Relaxed structures: Ta2Cr

Films of Ta2Cr with (001) faces were cut to different thicknesses. Each has the bulk's composition, and bare surfaces. The in-plane lattice was held at the bulk's, and all atoms relaxed.

The (001) surface of Ta2Cr (I4/mmm), 4.8 Å film, relaxed in r2SCAN:
3
Lattice="3.1232 0 0 0 3.1232 0 0 0 15.9956" pbc="T T F"
Ta 0 0 6.629
Cr 1.562 1.562 7.998
Ta 0 0 9.367

The (001) surface of Ta2Cr (I4/mmm), 4.8 Å film, relaxed in PBEsol:
3
Lattice="3.1051 0 0 0 3.1051 0 0 0 15.9956" pbc="T T F"
Ta 0 0 6.629
Cr 1.553 1.553 7.998
Ta 0 0 9.367

The (001) surface of Ta2Cr (I4/mmm), 4.8 Å film, relaxed in r2SCAN+rVV10:
3
Lattice="3.1146 0 0 0 3.1146 0 0 0 15.9956" pbc="T T F"
Ta 0 0 6.626
Cr 1.557 1.557 7.998
Ta 0 0 9.369

The (001) surface of Ta2Cr (I4/mmm), 9.7 Å film, relaxed in r2SCAN:
6
Lattice="3.1232 0 0 0 3.1232 0 0 0 20.8264" pbc="T T F"
Ta 0 0 6.561
Cr 1.562 1.562 7.922
Ta 0 0 9.454
Ta 1.562 1.562 11.372
Cr 0 0 12.904
Ta 1.562 1.562 14.266

The (001) surface of Ta2Cr (I4/mmm), 9.7 Å film, relaxed in PBEsol:
6
Lattice="3.1051 0 0 0 3.1051 0 0 0 20.8264" pbc="T T F"
Ta 0 0 6.576
Cr 1.553 1.553 7.942
Ta 0 0 9.462
Ta 1.553 1.553 11.364
Cr 0 0 12.885
Ta 1.553 1.553 14.25

The (001) surface of Ta2Cr (I4/mmm), 9.7 Å film, relaxed in r2SCAN+rVV10:
6
Lattice="3.1146 0 0 0 3.1146 0 0 0 20.8264" pbc="T T F"
Ta 0 0 6.564
Cr 1.557 1.557 7.929
Ta 0 0 9.457
Ta 1.557 1.557 11.37
Cr 0 0 12.897
Ta 1.557 1.557 14.262

The (001) surface of Ta2Cr (I4/mmm), 14.5 Å film, relaxed in r2SCAN:
9
Lattice="3.1232 0 0 0 3.1232 0 0 0 25.6572" pbc="T T F"
Ta 0 0 6.543
Cr 1.562 1.562 7.9
Ta 0 0 9.454
Ta 1.562 1.562 11.335
Cr 0 0 12.829
Ta 1.562 1.562 14.322
Ta 0 0 16.203
Cr 1.562 1.562 17.758
Ta 0 0 19.114

The (001) surface of Ta2Cr (I4/mmm), 14.5 Å film, relaxed in PBEsol:
9
Lattice="3.1051 0 0 0 3.1051 0 0 0 25.6572" pbc="T T F"
Ta 0 0 6.593
Cr 1.553 1.553 7.951
Ta 0 0 9.498
Ta 1.553 1.553 11.341
Cr 0 0 12.829
Ta 1.553 1.553 14.316
Ta 0 0 16.159
Cr 1.553 1.553 17.706
Ta 0 0 19.064

The (001) surface of Ta2Cr (I4/mmm), 14.5 Å film, relaxed in r2SCAN+rVV10:
9
Lattice="3.1146 0 0 0 3.1146 0 0 0 25.6572" pbc="T T F"
Ta 0 0 6.555
Cr 1.557 1.557 7.915
Ta 0 0 9.465
Ta 1.557 1.557 11.338
Cr 0 0 12.829
Ta 1.557 1.557 14.319
Ta 0 0 16.193
Cr 1.557 1.557 17.742
Ta 0 0 19.102

The (001) surface of Ta2Cr (I4/mmm), 19.3 Å film, relaxed in r2SCAN:
12
Lattice="3.1232 0 0 0 3.1232 0 0 0 30.488" pbc="T T F"
Ta 0 0 6.526
Cr 1.562 1.562 7.882
Ta 0 0 9.44
Ta 1.562 1.562 11.317
Cr 0 0 12.802
Ta 1.562 1.562 14.312
Ta 0 0 16.176
Cr 1.562 1.562 17.686
Ta 0 0 19.171
Ta 1.562 1.562 21.048
Cr 0 0 22.606
Ta 1.562 1.562 23.962

The (001) surface of Ta2Cr (I4/mmm), 19.3 Å film, relaxed in PBEsol:
12
Lattice="3.1051 0 0 0 3.1051 0 0 0 30.488" pbc="T T F"
Ta 0 0 6.589
Cr 1.553 1.553 7.949
Ta 0 0 9.496
Ta 1.553 1.553 11.345
Cr 0 0 12.826
Ta 1.553 1.553 14.328
Ta 0 0 16.16
Cr 1.553 1.553 17.662
Ta 0 0 19.143
Ta 1.553 1.553 20.992
Cr 0 0 22.539
Ta 1.553 1.553 23.899

The (001) surface of Ta2Cr (I4/mmm), 19.3 Å film, relaxed in r2SCAN+rVV10:
12
Lattice="3.1146 0 0 0 3.1146 0 0 0 30.488" pbc="T T F"
Ta 0 0 6.543
Cr 1.557 1.557 7.904
Ta 0 0 9.456
Ta 1.557 1.557 11.328
Cr 0 0 12.81
Ta 1.557 1.557 14.316
Ta 0 0 16.172
Cr 1.557 1.557 17.678
Ta 0 0 19.16
Ta 1.557 1.557 21.032
Cr 0 0 22.584
Ta 1.557 1.557 23.945
